Relaxed structures: Ti5As2S

Films of Ti5As2S were cut with (010) or (100) faces. Each has the bulk's composition, and bare surfaces. Indices refer to the conventional cell of the ordered crystal (Pbam). The in-plane lattice was held at the bulk's, and all atoms relaxed.

The (010) surface of Ti5As2S (Pbam), 15.1 Å film, relaxed in r2SCAN (VASP):
24
Lattice="3.5842 0 0 0 6.883 0 0 0 27.1339" pbc="T T F"
Ti 0 5.72 6.62
As 1.792 3.97 6.729
Ti 1.792 1.466 7.798
S 0 0.087 8.457
Ti 0 3.435 8.484
Ti 1.792 5.473 9.229
As 1.792 2.893 10.273
Ti 0 0.995 10.57
Ti 0 4.469 11.468
As 1.792 6.352 11.777
Ti 1.792 2.03 12.809
Ti 0 0 13.567
S 0 3.441 13.567
Ti 1.792 4.853 14.325
As 1.792 0.531 15.357
Ti 0 2.414 15.666
Ti 0 5.888 16.564
As 1.792 3.99 16.861
Ti 1.792 1.41 17.905
Ti 0 3.448 18.65
S 0 6.796 18.677
Ti 1.792 5.417 19.336
As 1.792 2.913 20.405
Ti 0 1.163 20.514

The (010) surface of Ti5As2S (Pbam), 15.1 Å film, relaxed in PBEsol (VASP):
24
Lattice="3.5636 0 0 0 6.7854 0 0 0 27.1339" pbc="T T F"
Ti 0 5.637 6.672
As 1.782 3.903 6.777
Ti 1.782 1.466 7.918
S 0 0.088 8.501
Ti 0 3.412 8.538
Ti 1.782 5.411 9.259
As 1.782 2.865 10.304
Ti 0 0.987 10.601
Ti 0 4.409 11.485
As 1.782 6.277 11.796
Ti 1.782 2.017 12.819
Ti 0 0 13.567
S 0 3.393 13.567
Ti 1.782 4.768 14.314
As 1.782 0.508 15.338
Ti 0 2.377 15.649
Ti 0 5.799 16.533
As 1.782 3.921 16.83
Ti 1.782 1.375 17.875
Ti 0 3.373 18.596
S 0 6.698 18.633
Ti 1.782 5.319 19.216
As 1.782 2.882 20.357
Ti 0 1.149 20.462

The (100) surface of Ti5As2S (Pbam), 10.2 Å film, relaxed in r2SCAN (VASP):
24
Lattice="10.1356 0 0 0 3.5842 0 0 0 22.5486" pbc="T T F"
Ti 5.802 1.792 6.553
Ti 3.007 0 7.131
As 8.255 1.792 7.307
Ti 10.095 0 7.587
S 5.153 0 7.802
As 1.682 1.792 8.376
Ti 7.202 0 8.906
Ti 4.256 1.792 9.22
Ti 9.478 1.792 9.748
Ti 2.028 0 10.249
As 6.884 1.792 10.795
S 0 0 11.274
Ti 5.068 0 11.274
As 3.252 1.792 11.754
Ti 8.108 0 12.3
Ti 0.658 1.792 12.8
Ti 5.88 1.792 13.329
Ti 2.933 0 13.642
As 8.454 1.792 14.173
S 4.983 0 14.747
Ti 0.041 0 14.961
As 1.881 1.792 15.242
Ti 7.129 0 15.417
Ti 4.333 1.792 15.995

The (100) surface of Ti5As2S (Pbam), 10.2 Å film, relaxed in PBEsol (VASP):
24
Lattice="10.046 0 0 0 3.5636 0 0 0 22.5486" pbc="T T F"
Ti 5.778 1.782 6.639
Ti 2.976 0 7.169
As 8.204 1.782 7.379
Ti 10.028 0 7.634
S 5.1 0 7.858
As 1.678 1.782 8.418
Ti 7.138 0 8.945
Ti 4.225 1.782 9.234
Ti 9.403 1.782 9.79
Ti 2.013 0 10.263
As 6.824 1.782 10.811
S 0 0 11.274
Ti 5.023 0 11.274
As 3.222 1.782 11.738
Ti 8.033 0 12.285
Ti 0.643 1.782 12.758
Ti 5.821 1.782 13.314
Ti 2.908 0 13.604
As 8.368 1.782 14.131
S 4.946 0 14.691
Ti 0.018 0 14.915
As 1.842 1.782 15.17
Ti 7.07 0 15.379
Ti 4.268 1.782 15.909
